Monoclinic Sn5PbO8 from first principles

Sn5PbO8 was built from Pb3O4 (Pbam) by replacing 83.3% of the Pb by Sn in an ordered pattern.

How was it computed?
r2SCAN: meta-GGA DFT (VASP), gave the structure
HSE06: hybrid DFT (VASP), at the r2SCAN geometry
PBEsol: plane-wave DFT (VASP), relaxed for itself

Computing times, on virtual CPUs of a shared Intel Xeon server
Method | k-points | One run
r2SCAN (VASP) | 4×3×7 | 4.2 min on 8 CPUs
PBEsol (VASP) | 4×3×7 | 5.4 min on 2 CPUs
HSE06 (VASP) | 2×2×4 | 10 min on 16 CPUs
One run is the wall time to compute the 14-atom cell from scratch, at fixed geometry with those k-points, plus any analysis of its bands, orbitals and charges, which differs between methods.

Spin-orbit coupling is left out of the properties listed below, though the crystal holds Pb. Optical values are for the mean permittivity over polarisations, from direct transitions, broadened by 0.1 eV or more, and lack excitons, local fields and phonons. They have a k-mesh of their own, which can leave them a few per cent off. For HSE06 they come from the transitions of r2SCAN, all moved by the difference between the direct gaps, which can jump by a few tenths of an eV where that gap changes its k-point or its bands. The onset of absorption is not the band gap. In tests on known crystals, it was typically 23% too low in PBEsol and 8% too low in r2SCAN, but 9% too high with the hybrid HSE06. They have a k-mesh of their own (6×4×10), which can leave them a few per cent off. In tests on transparent crystals, the index at 589 nm was typically 11% too high in PBEsol and 6% too high in r2SCAN, and 3 or 4% off with the hybrid HSE06.

Where are the atoms?
The crystal is monoclinic (P2/m). Its primitive cell in extended XYZ format, in Å:
14
Lattice="7.4384 0.035 0 0.0496 9.5509 0 0 0 3.3109" pbc="T T T"
O 1.173 1.691 0
O 6.315 7.895 0
O 4.977 2.988 0
O 2.511 6.598 0
O 1.022 8.637 1.655
O 6.466 0.949 1.655
O 4.751 5.853 1.655
O 2.737 3.733 1.655
Sn 0 0 0
Sn 0.617 2.973 1.655
Sn 6.871 6.613 1.655
Sn 4.37 1.737 1.655
Sn 3.118 7.849 1.655
Pb 3.744 4.793 0

What does the calculation predict?
Property | r2SCAN | HSE06 | PBEsol
Band gap (eV) | 0.17 | 0.61 | 0.00
Formation energy (eV/atom) | −1.332 | n/a | −1.292
Volume per atom (Å³) | 16.80 | n/a | 16.26
Onset of strong absorption (10 per μm), in eV | n/a | 2.19 | n/a
Reflectance at 589 nm (%) | 15.2 | 20.2 | 20.2

What is known of its stability?
At 0 K, the machine-learned potential SevenNet-0 finds it unstable, with imaginary vibration in a supercell of 56 atoms (down to 51i cm⁻¹). Its r2SCAN energy of mixing from Pb3O4 and Sn3O4 in the Pbam structure is +123 meV/atom.